Relaxed structures: In3AlS6

Hydrostatic pressure was applied to In3AlS6. The atoms and the lattice relaxed at each pressure.

In3AlS6 (Cm), relaxed in HSE06+D3 (VASP):
{"group": "Cm", "cell": {"a": 6.582, "b": 3.755, "c": 18.558, "beta": 96.67}, "sites": [["Al", "2a", 0.1888, 0, 0.1108], ["In", "2a", 0.1206, 0.5, 0.4011], ["In", "2a", 0.2857, 0.5, 0.904], ["In", "2a", 0.3702, 0, 0.5989], ["S", "2a", 0.0369, 0.5, 0.1583], ["S", "2a", 0.1493, 0, 0.993], ["S", "2a", 0.2179, 0.5, 0.6639], ["S", "2a", 0.2696, 0, 0.3346], ["S", "2a", 0.4294, 0.5, 0.4984], ["S", "2a", 0.4316, 0, 0.8369]]}

In3AlS6 (Cm), at 2 GPa, relaxed in HSE06+D3 (VASP):
{"group": "Cm", "cell": {"a": 6.523, "b": 3.725, "c": 17.81, "beta": 96.75}, "sites": [["Al", "2a", 0.1903, 0, 0.1155], ["In", "2a", 0.1146, 0.5, 0.3983], ["In", "2a", 0.2872, 0.5, 0.9014], ["In", "2a", 0.37, 0, 0.6017], ["S", "2a", 0.0383, 0.5, 0.1644], ["S", "2a", 0.1504, 0, 0.9931], ["S", "2a", 0.2192, 0.5, 0.6692], ["S", "2a", 0.2622, 0, 0.3283], ["S", "2a", 0.4324, 0, 0.8308], ["S", "2a", 0.4353, 0.5, 0.4973]]}

In3AlS6 (Cm), at 2 GPa, relaxed in rVV10 (our DFT code):
{"group": "Cm", "cell": {"a": 6.633, "b": 3.794, "c": 17.809, "beta": 96.96}, "sites": [["Al", "2a", 0.1903, 0, 0.1173], ["In", "2a", 0.1157, 0.5, 0.3967], ["In", "2a", 0.2851, 0.5, 0.9003], ["In", "2a", 0.3701, 0, 0.6034], ["S", "2a", 0.0387, 0.5, 0.1661], ["S", "2a", 0.149, 0, 0.9934], ["S", "2a", 0.221, 0.5, 0.6733], ["S", "2a", 0.2617, 0, 0.3245], ["S", "2a", 0.4289, 0, 0.8276], ["S", "2a", 0.4395, 0.5, 0.4973]]}

In3AlS6 (Cm), at 2 GPa, relaxed in r2SCAN+D3(BJ) (our DFT code):
{"group": "Cm", "cell": {"a": 6.517, "b": 3.734, "c": 17.71, "beta": 96.82}, "sites": [["Al", "2a", 0.1896, 0, 0.1165], ["In", "2a", 0.115, 0.5, 0.3986], ["In", "2a", 0.2859, 0.5, 0.9009], ["In", "2a", 0.3658, 0, 0.6016], ["S", "2a", 0.038, 0.5, 0.1653], ["S", "2a", 0.1492, 0, 0.9931], ["S", "2a", 0.2175, 0.5, 0.6704], ["S", "2a", 0.2607, 0, 0.3272], ["S", "2a", 0.4302, 0, 0.8291], ["S", "2a", 0.448, 0.5, 0.4973]]}

In3AlS6 (Cm), at 4 GPa, relaxed in HSE06+D3 (VASP):
{"group": "Cm", "cell": {"a": 6.468, "b": 3.701, "c": 17.417, "beta": 96.86}, "sites": [["Al", "2a", 0.1901, 0, 0.1179], ["In", "2a", 0.1144, 0.5, 0.3973], ["In", "2a", 0.2857, 0.5, 0.9], ["In", "2a", 0.3683, 0, 0.6029], ["S", "2a", 0.0384, 0.5, 0.1673], ["S", "2a", 0.1491, 0, 0.993], ["S", "2a", 0.2195, 0.5, 0.672], ["S", "2a", 0.2606, 0, 0.3252], ["S", "2a", 0.43, 0, 0.8274], ["S", "2a", 0.4439, 0.5, 0.4971]]}

In3AlS6 (Cm), at 4 GPa, relaxed in rVV10 (our DFT code):
{"group": "Cm", "cell": {"a": 6.569, "b": 3.768, "c": 17.497, "beta": 97.02}, "sites": [["Al", "2a", 0.1905, 0, 0.1191], ["In", "2a", 0.1154, 0.5, 0.3962], ["In", "2a", 0.2843, 0.5, 0.8996], ["In", "2a", 0.3667, 0, 0.6038], ["S", "2a", 0.0392, 0.5, 0.1683], ["S", "2a", 0.1484, 0, 0.9934], ["S", "2a", 0.2197, 0.5, 0.6751], ["S", "2a", 0.26, 0, 0.3223], ["S", "2a", 0.4274, 0, 0.8252], ["S", "2a", 0.4484, 0.5, 0.4971]]}

In3AlS6 (Cm), at 4 GPa, relaxed in r2SCAN+D3(BJ) (our DFT code):
{"group": "Cm", "cell": {"a": 6.459, "b": 3.712, "c": 17.387, "beta": 96.95}, "sites": [["Al", "2a", 0.1899, 0, 0.1184], ["In", "2a", 0.1154, 0.5, 0.3979], ["In", "2a", 0.2847, 0.5, 0.8999], ["In", "2a", 0.3615, 0, 0.6023], ["S", "2a", 0.0388, 0.5, 0.1676], ["S", "2a", 0.1484, 0, 0.9931], ["S", "2a", 0.2155, 0.5, 0.6724], ["S", "2a", 0.2595, 0, 0.3248], ["S", "2a", 0.4278, 0, 0.8263], ["S", "2a", 0.4586, 0.5, 0.4973]]}

In3AlS6 (Cm), at 6 GPa, relaxed in HSE06+D3 (VASP) (doubtful: two programs disagree under rVV10):
{"group": "Cm", "cell": {"a": 6.392, "b": 3.689, "c": 17.142, "beta": 97.12}, "sites": [["Al", "2a", 0.1901, 0, 0.1196], ["In", "2a", 0.1158, 0.5, 0.3974], ["In", "2a", 0.283, 0.5, 0.899], ["In", "2a", 0.3512, 0, 0.6027], ["S", "2a", 0.0401, 0.5, 0.1695], ["S", "2a", 0.1477, 0, 0.993], ["S", "2a", 0.2079, 0.5, 0.6732], ["S", "2a", 0.2579, 0, 0.3236], ["S", "2a", 0.425, 0, 0.8247], ["S", "2a", 0.4812, 0.5, 0.4972]]}

In3AlS6 (Cm), at 6 GPa, relaxed in r2SCAN+D3(BJ) (our DFT code) (doubtful: two programs disagree under rVV10):
{"group": "Cm", "cell": {"a": 6.401, "b": 3.695, "c": 17.15, "beta": 97.13}, "sites": [["Al", "2a", 0.1901, 0, 0.1197], ["In", "2a", 0.1161, 0.5, 0.3976], ["In", "2a", 0.2829, 0.5, 0.8992], ["In", "2a", 0.3514, 0, 0.6025], ["S", "2a", 0.0399, 0.5, 0.1694], ["S", "2a", 0.1475, 0, 0.9931], ["S", "2a", 0.2084, 0.5, 0.6738], ["S", "2a", 0.258, 0, 0.3231], ["S", "2a", 0.4247, 0, 0.8243], ["S", "2a", 0.4811, 0.5, 0.4973]]}
